Relaxed structures: NbW2MoS8

One point defect at a time was put into NbW2MoS8: S vacancy (site 2 of 4); S vacancy (site 3 of 4); Mo-on-W antisite. The perfect cell has 24 atoms. Its lattice was held, and the atoms relaxed.

NbW2MoS8 (Imm2), relaxed in r2SCAN+D3(BJ):
{"group": "Imm2", "cell": {"a": 3.213, "b": 24.435, "c": 5.566}, "sites": [["Mo", "2b", 0, 0.5, 0.664], ["Nb", "2a", 0, 0, 0.6704], ["S", "4d", 0, 0.0631, 0.3287], ["S", "4d", 0, 0.1869, 0.6666], ["S", "4d", 0, 0.3131, 0.6665], ["S", "4d", 0, 0.4356, 0.3377], ["W", "4d", 0, 0.25, 0.3332]]}

NbW2MoS8 (Imm2), relaxed in rVV10:
{"group": "Imm2", "cell": {"a": 3.258, "b": 24.63, "c": 5.644}, "sites": [["Mo", "2b", 0, 0.5, 0.3355], ["Nb", "2a", 0, 0, 0.3302], ["S", "4d", 0, 0.0636, 0.671], ["S", "4d", 0, 0.1864, 0.3334], ["S", "4d", 0, 0.3136, 0.3335], ["S", "4d", 0, 0.4352, 0.6625], ["W", "4d", 0, 0.25, 0.6668]]}

A neutral S vacancy (site 2 of 4) in NbW2MoS8 (Imm2), 24-atom cell, relaxed in r2SCAN+D3(BJ):
23
Lattice="-6.4252 0 0 -3.2126 0 5.5664 -1.6063 12.2177 -2.7832" pbc="T T T"
W -4.818 6.114 -0.927
W -1.607 6.115 -0.927
S -4.819 10.585 -0.909
S -8.032 10.667 -0.941
S -8.034 4.57 0.929
S -4.816 4.569 0.929
S -8.03 7.657 0.929
S -4.82 7.656 0.929
Mo -8.032 12.201 0.935
Nb -4.745 0.01 0.977
Nb -1.68 0.01 0.977
S -6.425 1.552 1.886
W -6.425 6.112 1.857
W -3.213 6.117 1.857
S -9.673 10.684 1.85
S -6.391 10.685 1.85
Mo -3.213 0.002 3.636
S -9.638 4.571 3.711
S -6.425 4.568 3.713
S -9.638 7.657 3.713
S -6.425 7.656 3.711
S -8.052 1.527 4.593
S -4.799 1.527 4.593

A neutral S vacancy (site 2 of 4) in NbW2MoS8 (Imm2), 24-atom cell, relaxed in rVV10:
23
Lattice="-6.515 0 0 -3.2575 0 5.6442 -1.6288 12.3152 -2.8221" pbc="T T T"
S -8.145 10.744 -0.954
W -4.885 6.161 -0.94
W -1.629 6.162 -0.941
S -4.887 10.672 -0.921
S -8.146 4.592 0.941
S -4.883 4.591 0.941
S -8.142 7.729 0.941
S -4.887 7.727 0.941
Mo -8.144 12.299 0.947
Nb -4.819 0.012 0.987
Nb -1.697 0.012 0.987
S -6.516 1.576 1.911
W -6.514 6.16 1.882
W -3.257 6.164 1.882
S -9.806 10.76 1.877
S -6.483 10.76 1.877
Mo -3.258 0.005 3.698
S -9.772 4.593 3.762
S -6.514 4.591 3.764
S -9.772 7.728 3.764
S -6.515 7.727 3.762
S -8.164 1.554 4.66
S -4.867 1.554 4.66

A neutral S vacancy (site 3 of 4) in NbW2MoS8 (Imm2), 24-atom cell, relaxed in r2SCAN+D3(BJ):
23
Lattice="-6.4252 0 0 -3.2126 0 5.5664 -1.6063 12.2177 -2.7832" pbc="T T T"
W -4.851 6.103 -0.948
W -1.573 6.103 -0.948
S -8.031 10.648 -0.904
S -4.821 10.649 -0.904
Nb -4.82 0.005 0.949
Nb -1.606 0.003 0.95
S -8.02 4.572 0.933
S -4.829 4.572 0.932
S -8.06 7.64 0.909
S -4.79 7.64 0.909
S -9.637 10.679 1.833
S -6.426 10.679 1.832
S -6.426 1.582 1.882
S -3.213 1.58 1.883
W -6.425 6.111 1.854
W -3.212 6.105 1.891
Mo -6.426 0.002 3.697
Mo -3.213 -0.001 3.697
S -6.425 4.571 3.697
S -9.637 7.645 3.71
S -6.425 7.639 3.743
S -8.032 1.548 4.612
S -4.819 1.547 4.613

A neutral S vacancy (site 3 of 4) in NbW2MoS8 (Imm2), 24-atom cell, relaxed in rVV10:
23
Lattice="-6.515 0 0 -3.2575 0 5.6442 -1.6288 12.3152 -2.8221" pbc="T T T"
W -4.921 6.149 -0.964
W -1.592 6.149 -0.964
S -8.143 10.727 -0.917
S -4.889 10.726 -0.917
S -8.133 4.593 0.944
S -4.895 4.593 0.944
S -8.171 7.709 0.921
S -4.857 7.709 0.921
Nb -4.887 0.007 0.96
Nb -1.63 0.005 0.96
S -6.516 1.604 1.908
S -3.258 1.604 1.909
W -6.514 6.156 1.88
W -3.256 6.15 1.92
S -9.773 10.754 1.861
S -6.516 10.754 1.86
S -6.514 4.592 3.749
Mo -6.516 0.003 3.752
Mo -3.259 0.002 3.752
S -9.771 7.719 3.761
S -6.514 7.709 3.793
S -8.145 1.575 4.679
S -4.887 1.574 4.679

A neutral Mo-on-W antisite in NbW2MoS8 (Imm2), 24-atom cell, relaxed in r2SCAN+D3(BJ):
24
Lattice="-6.4252 0 0 -3.2126 0 5.5664 -1.6063 12.2177 -2.7832" pbc="T T T"
Mo -4.819 6.108 -0.928
W -1.606 6.108 -0.935
S -8.032 10.643 -0.903
S -4.819 10.643 -0.903
Nb -4.819 0 0.948
Nb -1.607 0 0.948
S -8.031 4.57 0.928
S -4.819 4.567 0.932
S -8.031 7.648 0.927
S -4.819 7.651 0.931
S -9.638 10.675 1.83
S -6.425 10.675 1.83
S -6.425 1.575 1.88
S -3.213 1.575 1.88
W -6.419 6.109 1.858
W -3.218 6.109 1.858
Mo -6.426 0 3.696
Mo -3.213 0 3.696
S -9.641 4.566 3.708
S -6.421 4.566 3.708
S -9.641 7.651 3.709
S -6.421 7.65 3.709
S -8.032 1.543 4.613
S -4.819 1.543 4.613

A neutral Mo-on-W antisite in NbW2MoS8 (Imm2), 24-atom cell, relaxed in rVV10:
24
Lattice="-6.515 0 0 -3.2575 0 5.6442 -1.6288 12.3152 -2.8221" pbc="T T T"
Mo -4.885 6.157 -0.941
W -1.628 6.157 -0.949
S -8.145 10.72 -0.917
S -4.887 10.72 -0.917
S -8.143 4.595 0.94
S -4.885 4.592 0.944
S -8.143 7.721 0.94
S -4.885 7.724 0.943
Nb -4.887 0 0.959
Nb -1.63 0 0.959
S -6.516 1.596 1.905
S -3.259 1.596 1.905
W -6.508 6.158 1.885
W -3.263 6.158 1.885
S -9.774 10.748 1.857
S -6.516 10.748 1.857
Mo -6.516 0 3.75
Mo -3.258 0 3.75
S -9.775 4.591 3.76
S -6.511 4.591 3.76
S -9.775 7.723 3.761
S -6.511 7.723 3.761
S -8.145 1.567 4.679
S -4.887 1.567 4.679
